Crystal record: CaHe2SnF6 (Fm-3m)

This crystal was derived from CaHe2ZrF6 (Fm-3m) by replacing Zr by Sn.

Method
We optimised the atoms and lattice with plane-wave r2SCAN in our DFT code, keeping the symmetry. We then ran the hybrid HSE06 (our DFT code) on the result. For comparison we relaxed it with PBEsol (our DFT code) and the machine-learned potential PET-MAD-S 1.6.

Computing times, on virtual CPUs of a shared AMD EPYC server
Method | k-points | One run
r2SCAN (our DFT code) | 6×6×6 | 30 s on 1 CPU
PBEsol (our DFT code) | 6×6×6 | 21 s on 1 CPU
MS2 (GPAW) | 6×6×6 | not given
TASK (GPAW) | 6×6×6 | not given
HSE06 (our DFT code) | 3×3×3 | 44 s on 1 CPU
DD-RSH-CAM (our DFT code) | 3×3×3 | 77 s on 1 CPU
HSE06+BSE (VASP) | 4×4×4 | not given
PET-MAD-S 1.6 | n/a | under 1 s on 1 CPU
One run is the wall time to compute the 10-atom cell from scratch, at fixed geometry with those k-points, plus any analysis of its bands, orbitals and charges, which differs between methods. One run of DD-RSH-CAM (our DFT code) leaves out the run for its permittivity. The time of a method with +BSE in its name includes its semilocal bands and screening, but not the run whose gap it borrows.

Structure
The crystal is cubic (Fm-3m). Its primitive cell in fractional coordinates:
a, b, c = 5.964, 5.964, 5.964 Å; α, β, γ = 60°, 60°, 60°
He 0.25 0.25 0.25
He 0.75 0.75 0.75
F 0.7335 0.2665 0.2665
F 0.2665 0.7335 0.7335
F 0.2665 0.7335 0.2665
F 0.7335 0.2665 0.7335
F 0.2665 0.2665 0.7335
F 0.7335 0.7335 0.2665
Ca 0 0 0
Sn 0.5 0.5 0.5

Ca has 6 F at 2.25 Å; Sn has 6 F at 1.97 Å.

Properties
Property | r2SCAN | HSE06 | PBEsol | PET-MAD-S 1.6
Band gap (eV) | 7.00 | 8.46 | 5.88 | n/a
Formation energy (eV/atom) | −2.657 | n/a | −2.454 | −2.621
Volume per atom (Å³) | 15.00 | n/a | 15.04 | 15.26
Mean static permittivity | 4.6 | n/a | 5.0 | n/a
Bulk modulus (GPa) | n/a | n/a | 59 | 55
Harmonic-mean electron mass (m_e) | 0.942 | n/a | 0.938 | n/a

In r2SCAN the gap is direct; the valence edge is mainly F p; the conduction edge is mainly Sn s and Ca s. The hybrid DD-RSH-CAM in our DFT code disagrees on the band gap, giving 13.87 eV. Excitons were added by the Bethe-Salpeter equation (HSE06+BSE, in VASP), on PBEsol bands moved rigidly to the gap of HSE06. In tests, such excitons' binding energies lay up to 35% above those of published calculations. The ions are held still. In a polar crystal their screening weakens the real binding, at times severalfold if it is well under 1 eV. The equation's k-mesh and limited bands can put its refractive index 5% off, or 10% near the absorption edge. HSE06's gap is often 1 to 3 eV too narrow in a wide-gap crystal, and about 1 eV in a thin film, which puts the excitons too low by as much, and an index up to 15% too high. In HSE06+BSE, the lowest direct exciton's binding energy is 3.31 eV, the lowest bright exciton's energy is 5.87 eV and the mean refractive index at 589 nm is 1.45. The binding energy counts from the smallest direct gap, and that exciton is dark or weak.

Stability
At 0 K, r2SCAN finds no imaginary vibration at the zone centre.